Relaxed structures: Al4NP3

One point defect at a time was put into Al4NP3: N vacancy; Al vacancy (next to 4 P); P vacancy (site 1 of 2). The perfect cell has 32 atoms. Its lattice was held, and the atoms relaxed.

A neutral N vacancy in Al4NP3 (Amm2), 32-atom cell, relaxed in r2SCAN:
31
Lattice="0 7.3917 0 7.3501 3.6959 -5.1866 -7.3501 -3.6959 -5.1866" pbc="T T T"
P 0.044 3.694 -9.006
Al 0.124 1.625 -7.842
Al 0.124 5.763 -7.842
P -5.485 -1.874 -6.487
P -5.485 1.871 -6.487
P -1.804 1.87 -6.527
P -1.804 5.519 -6.527
P 5.508 5.548 -6.479
P 5.508 9.232 -6.479
P 1.941 1.925 -6.43
P 1.941 5.464 -6.43
Al 4.476 3.694 -5.496
Al -5.479 -0.002 -5.182
Al -1.818 -0.002 -5.222
Al 1.868 7.39 -5.199
Al 5.517 7.39 -5.123
Al -5.135 3.694 -4.992
Al -1.76 3.694 -4.941
Al 1.664 3.694 -4.836
N -3.508 3.694 -3.905
N 3.449 3.694 -3.871
P 0.016 7.39 -3.858
P -3.636 -0.002 -3.833
N -0.035 3.694 -3.818
P 3.672 7.39 -3.807
Al -3.623 2.101 -2.769
Al -3.623 5.288 -2.769
Al 0.006 2.038 -2.71
Al 3.671 2.087 -2.744
Al 3.671 5.302 -2.744
Al 0.006 5.351 -2.71

A neutral N vacancy in Al4NP3 (Amm2), 32-atom cell, relaxed in PBEsol:
31
Lattice="0 7.3874 0 7.3247 3.6937 -5.1782 -7.3247 -3.6937 -5.1782" pbc="T T T"
P 0.051 3.692 -8.977
Al 0.167 1.616 -7.835
Al 0.167 5.768 -7.835
P -5.462 -1.879 -6.471
P -5.462 1.876 -6.471
P -1.778 1.865 -6.537
P -1.778 5.519 -6.537
P 1.973 1.955 -6.402
P 1.973 5.429 -6.402
P 5.498 5.524 -6.444
P 5.498 9.248 -6.444
Al 4.262 3.692 -5.614
Al -5.451 -0.002 -5.17
Al -1.804 -0.002 -5.218
Al 1.882 7.386 -5.197
Al 5.498 7.386 -5.113
Al -5.141 3.692 -4.964
Al -1.756 3.692 -4.948
Al 1.609 3.692 -4.779
N -3.491 3.692 -3.916
N 3.395 3.692 -3.871
P 0.029 7.386 -3.851
P -3.612 -0.002 -3.804
N -0.072 3.692 -3.799
P 3.664 7.386 -3.779
Al -3.578 2.115 -2.769
Al 3.659 2.099 -2.752
Al -3.578 5.27 -2.769
Al 3.659 5.285 -2.752
Al -0.007 2.033 -2.695
Al -0.007 5.351 -2.695

A neutral Al vacancy (next to 4 P) in Al4NP3 (Amm2), 32-atom cell, relaxed in r2SCAN:
{"group": "Imm2", "cell": {"a": 7.392, "b": 14.7, "c": 10.373}, "sites": [["Al", "2a", 0, 0, 0.0243], ["Al", "2a", 0, 0, 0.4959], ["Al", "2b", 0, 0.5, 0.0263], ["Al", "4d", 0, 0.2462, 0.4992], ["Al", "4d", 0, 0.251, 0.0253], ["Al", "8e", 0.2144, 0.3777, 0.2468], ["Al", "8e", 0.2257, 0.1228, 0.2257], ["N", "4d", 0, 0.1259, 0.1251], ["N", "4d", 0, 0.3772, 0.1329], ["P", "4c", 0.2278, 0.5, 0.398], ["P", "4c", 0.2442, 0.5, 0.8705], ["P", "4d", 0, 0.1214, 0.6379], ["P", "4d", 0, 0.3863, 0.6009], ["P", "8e", 0.2443, 0.2542, 0.8715]]}

A neutral Al vacancy (next to 4 P) in Al4NP3 (Amm2), 32-atom cell, relaxed in PBEsol:
{"group": "Imm2", "cell": {"a": 7.387, "b": 14.649, "c": 10.356}, "sites": [["Al", "2a", 0, 0, 0.0273], ["Al", "2b", 0, 0.5, 0.023], ["Al", "2b", 0, 0.5, 0.4953], ["Al", "4d", 0, 0.2486, 0.0266], ["Al", "4d", 0, 0.2528, 0.5004], ["Al", "8e", 0.2134, 0.1213, 0.2477], ["Al", "8e", 0.2264, 0.3771, 0.2241], ["N", "4d", 0, 0.1227, 0.1323], ["N", "4d", 0, 0.3738, 0.1235], ["P", "4c", 0.2179, 0, 0.4028], ["P", "4c", 0.243, 0, 0.8699], ["P", "4d", 0, 0.1081, 0.5961], ["P", "4d", 0, 0.3787, 0.6399], ["P", "8e", 0.2436, 0.2457, 0.8716]]}

A neutral P vacancy (site 1 of 2) in Al4NP3 (Amm2), 32-atom cell, relaxed in r2SCAN:
31
Lattice="0 7.3917 0 7.3501 3.6959 -5.1866 -7.3501 -3.6959 -5.1866" pbc="T T T"
N -0.026 7.281 -9.068
P 0.046 3.604 -8.973
Al 0.246 1.461 -7.94
Al -0.022 5.695 -7.917
Al 3.429 8.853 -7.94
P -1.697 1.852 -6.523
P -1.861 5.492 -6.484
P 1.838 5.535 -6.478
P 5.372 9.244 -6.523
Al 1.838 7.639 -5.45
Al -5.513 -0.001 -5.213
Al -1.88 -0.017 -5.18
Al 5.555 7.374 -5.18
Al -5.513 3.671 -4.903
Al -1.84 3.669 -4.922
Al 5.515 3.669 -4.922
Al 1.838 3.909 -4.688
P 0.054 0.093 -3.951
P 3.621 7.485 -3.951
N -3.649 3.585 -3.881
P -3.721 -0.092 -3.787
N 0.018 3.764 -3.82
N 3.657 3.764 -3.82
Al -3.653 1.999 -2.731
Al 0.019 2.109 -2.731
Al 3.656 2.109 -2.731
Al -0.054 5.419 -2.736
Al 3.729 5.419 -2.736
P -1.814 1.796 -1.297
P 1.838 1.807 -1.304
P 1.838 5.588 -1.321

A neutral P vacancy (site 1 of 2) in Al4NP3 (Amm2), 32-atom cell, relaxed in PBEsol:
31
Lattice="0 7.3874 0 7.3247 3.6937 -5.1782 -7.3247 -3.6937 -5.1782" pbc="T T T"
N 0.001 7.281 -9.05
P 0.052 3.568 -8.949
Al 0.224 1.443 -7.883
Al -0.022 5.678 -7.924
Al 3.439 8.83 -7.883
P -1.703 1.869 -6.491
P -1.855 5.473 -6.487
P 1.831 5.472 -6.496
P 5.365 9.256 -6.491
Al 1.831 7.595 -5.522
Al -5.494 -0.022 -5.22
Al -1.884 -0.032 -5.179
Al 5.546 7.355 -5.179
Al -5.494 3.642 -4.891
Al -1.835 3.684 -4.88
Al 5.497 3.684 -4.88
Al 1.831 4.052 -4.575
P 0.071 0.11 -3.976
P 3.591 7.498 -3.976
N -3.663 3.588 -3.871
P -3.715 -0.125 -3.77
N 0.005 3.78 -3.816
N 3.657 3.78 -3.816
Al -3.64 1.984 -2.746
Al 0.016 2.119 -2.74
Al 3.646 2.119 -2.74
Al -0.066 5.445 -2.738
Al 3.728 5.445 -2.738
P -1.807 1.779 -1.309
P 1.831 1.777 -1.312
P 1.831 5.577 -1.33
